Relaxed structures: LiTiS2

In LiTiS2, every Ti atom was replaced by V or Cr. Each began in the structure of LiTiS2, and the atoms and the lattice relaxed within its symmetry.

LiVS2 (P-3m1), unstable to distortion according to a learned potential, relaxed in PBEsol (VASP) (doubtful):
{"group": "P-3m1", "cell": {"a": 3.265, "c": 6.15}, "sites": [["Li", "1b", 0, 0, 0.5], ["S", "2d", "1/3", "2/3", 0.2322], ["V", "1a", 0, 0, 0]]}

LiCrS2 (P-3m1), held on the lattice of LiTiS2, spin-polarized, relaxed in PBEsol (VASP):
{"group": "P-3m1", "cell": {"a": 3.383, "c": 6.156}, "sites": [["Cr", "1a", 0, 0, 0], ["Li", "1b", 0, 0, 0.5], ["S", "2d", "1/3", "2/3", 0.2196]]}
